Relaxed structures: UAu2Sn

In UAu2Sn, every U atom was replaced by Sc, Y, La or Lu. Each began in the structure of UAu2Sn, and the atoms and the lattice relaxed within its symmetry.

LaAu2Sn (R-3m), relaxed in PBEsol:
{"group": "R-3m", "cell": {"a": 5.041, "c": 12.382}, "sites": [["Au", "6c", 0, 0, 0.2503], ["La", "3b", 0, 0, 0.5], ["Sn", "3a", 0, 0, 0]]}

LaAu2Sn (R-3m), held on the lattice of UAu2Sn, relaxed in PBEsol:
{"group": "R-3m", "cell": {"a": 4.915, "c": 12.001}, "sites": [["Au", "6c", 0, 0, 0.2497], ["La", "3b", 0, 0, 0.5], ["Sn", "3a", 0, 0, 0]]}
